Relaxed structures: MgCdZn2Se4

In MgCdZn2Se4, one Zn atom in 8 (site 1 of 2) was replaced by Al, In or Bi. All runs used one cell of 32 atoms, in which the atoms and the lattice relaxed.

MgCdZn2Se4 (P3m1), relaxed in r2SCAN:
{"group": "P3m1", "cell": {"a": 4.128, "c": 13.613}, "sites": [["Cd", "1b", "1/3", "2/3", 0.9989], ["Mg", "1a", 0, 0, 0.2582], ["Se", "1a", 0, 0, 0.448], ["Se", "1a", 0, 0, 0.9214], ["Se", "1b", "1/3", "2/3", 0.1929], ["Se", "1b", "1/3", "2/3", 0.6859], ["Zn", "1a", 0, 0, 0.7412], ["Zn", "1b", "1/3", "2/3", 0.5052]]}

Al substituting for Zn (site 1 of 2) in MgCdZn2Se4 (P3m1), 1 in 8, relaxed in r2SCAN:
{"group": "P3m1", "cell": {"a": 8.317, "c": 13.615}, "sites": [["Al", "1a", 0, 0, 0.4965], ["Cd", "1a", 0, 0, 0.0025], ["Cd", "3d", 0.0013, 0.5006, 0.0018], ["Mg", "1c", "2/3", "1/3", 0.7441], ["Mg", "3d", 0.1662, 0.3323, 0.7433], ["Se", "1a", 0, 0, 0.3172], ["Se", "1a", 0, 0, 0.8069], ["Se", "1c", "2/3", "1/3", 0.0763], ["Se", "1c", "2/3", "1/3", 0.5535], ["Se", "3d", 0.0011, 0.5005, 0.8057], ["Se", "3d", 0.1642, 0.3284, 0.5505], ["Se", "3d", 0.1664, 0.3328, 0.0793], ["Se", "3d", 0.5007, 0.0014, 0.3133], ["Zn", "1c", "2/3", "1/3", 0.2564], ["Zn", "3d", 0.1691, 0.3383, 0.2595], ["Zn", "3d", 0.5032, 0.0063, 0.4932]]}

Al substituting for Zn (site 1 of 2) in MgCdZn2Se4 (P3m1), 1 in 8, relaxed in PBEsol:
{"group": "P3m1", "cell": {"a": 8.272, "c": 13.533}, "sites": [["Al", "1a", 0, 0, 0.4964], ["Cd", "1a", 0, 0, 0.0027], ["Cd", "3d", 0.0012, 0.5006, 0.0025], ["Mg", "1c", "2/3", "1/3", 0.7443], ["Mg", "3d", 0.1663, 0.3327, 0.7434], ["Se", "1a", 0, 0, 0.3154], ["Se", "1a", 0, 0, 0.808], ["Se", "1c", "2/3", "1/3", 0.0763], ["Se", "1c", "2/3", "1/3", 0.5527], ["Se", "3d", 0.001, 0.5005, 0.8075], ["Se", "3d", 0.1655, 0.3309, 0.5498], ["Se", "3d", 0.1664, 0.3327, 0.0789], ["Se", "3d", 0.5007, 0.0015, 0.3126], ["Zn", "1c", "2/3", "1/3", 0.2566], ["Zn", "3d", 0.1689, 0.3378, 0.2595], ["Zn", "3d", 0.5031, 0.0062, 0.4928]]}

In substituting for Zn (site 1 of 2) in MgCdZn2Se4 (P3m1), 1 in 8, spin-polarized, relaxed in r2SCAN:
{"group": "P3m1", "cell": {"a": 8.357, "c": 13.646}, "sites": [["Cd", "1a", 0, 0, 0.0001], ["Cd", "3d", 0.501, 0.0021, 0.0025], ["In", "1a", 0, 0, 0.5016], ["Mg", "1c", "2/3", "1/3", 0.7412], ["Mg", "3d", 0.1691, 0.3383, 0.7469], ["Se", "1a", 0, 0, 0.3015], ["Se", "1a", 0, 0, 0.8043], ["Se", "1c", "2/3", "1/3", 0.0791], ["Se", "1c", "2/3", "1/3", 0.5502], ["Se", "3d", 0.0003, 0.5001, 0.3125], ["Se", "3d", 0.1668, 0.3337, 0.0753], ["Se", "3d", 0.181, 0.3619, 0.5577], ["Se", "3d", 0.5018, 0.0036, 0.8087], ["Zn", "1c", "2/3", "1/3", 0.259], ["Zn", "3d", 0.1682, 0.3364, 0.2554], ["Zn", "3d", 0.5004, 0.0008, 0.493]]}

In substituting for Zn (site 1 of 2) in MgCdZn2Se4 (P3m1), 1 in 8, spin-polarized, relaxed in PBEsol:
{"group": "P3m1", "cell": {"a": 8.31, "c": 13.563}, "sites": [["Cd", "1a", 0, 0, 0.0004], ["Cd", "3d", 0.5007, 0.0014, 0.0034], ["In", "1a", 0, 0, 0.5014], ["Mg", "1c", "2/3", "1/3", 0.7413], ["Mg", "3d", 0.1692, 0.3383, 0.7471], ["Se", "1a", 0, 0, 0.3026], ["Se", "1a", 0, 0, 0.8053], ["Se", "1c", "2/3", "1/3", 0.0786], ["Se", "1c", "2/3", "1/3", 0.5494], ["Se", "3d", 0.1665, 0.333, 0.0757], ["Se", "3d", 0.1802, 0.3604, 0.5563], ["Se", "3d", 0.5001, 0.0001, 0.3115], ["Se", "3d", 0.5018, 0.0036, 0.8099], ["Zn", "1c", "2/3", "1/3", 0.2587], ["Zn", "3d", 0.1683, 0.3365, 0.2563], ["Zn", "3d", 0.5012, 0.0024, 0.4916]]}

Bi substituting for Zn (site 1 of 2) in MgCdZn2Se4 (P3m1), 1 in 8, spin-polarized, relaxed in r2SCAN:
{"group": "P3m1", "cell": {"a": 8.386, "c": 13.711}, "sites": [["Bi", "1a", 0, 0, 0.5306], ["Cd", "1a", 0, 0, 0.0028], ["Cd", "3d", 0.5013, 0.0025, 0.0018], ["Mg", "1c", "2/3", "1/3", 0.7405], ["Mg", "3d", 0.1691, 0.3382, 0.7487], ["Se", "1a", 0, 0, 0.2999], ["Se", "1a", 0, 0, 0.807], ["Se", "1c", "2/3", "1/3", 0.0777], ["Se", "1c", "2/3", "1/3", 0.5487], ["Se", "3d", 0.0005, 0.5002, 0.3095], ["Se", "3d", 0.1678, 0.3356, 0.0737], ["Se", "3d", 0.191, 0.382, 0.5603], ["Se", "3d", 0.5024, 0.0048, 0.8083], ["Zn", "1c", "2/3", "1/3", 0.2571], ["Zn", "3d", 0.1649, 0.3298, 0.2533], ["Zn", "3d", 0.5021, 0.0043, 0.4873]]}

Bi substituting for Zn (site 1 of 2) in MgCdZn2Se4 (P3m1), 1 in 8, spin-polarized, relaxed in PBEsol:
{"group": "P3m1", "cell": {"a": 8.336, "c": 13.615}, "sites": [["Bi", "1a", 0, 0, 0.5287], ["Cd", "1a", 0, 0, 0.002], ["Cd", "3d", 0.5008, 0.0016, 0.0026], ["Mg", "1c", "2/3", "1/3", 0.7403], ["Mg", "3d", 0.1693, 0.3386, 0.7486], ["Se", "1a", 0, 0, 0.3039], ["Se", "1a", 0, 0, 0.8067], ["Se", "1c", "2/3", "1/3", 0.0769], ["Se", "1c", "2/3", "1/3", 0.5477], ["Se", "3d", 0.0001, 0.5001, 0.3083], ["Se", "3d", 0.1673, 0.3347, 0.0744], ["Se", "3d", 0.1919, 0.3838, 0.5595], ["Se", "3d", 0.5025, 0.005, 0.8097], ["Zn", "1c", "2/3", "1/3", 0.2563], ["Zn", "3d", 0.1652, 0.3304, 0.254], ["Zn", "3d", 0.5028, 0.0055, 0.4865]]}
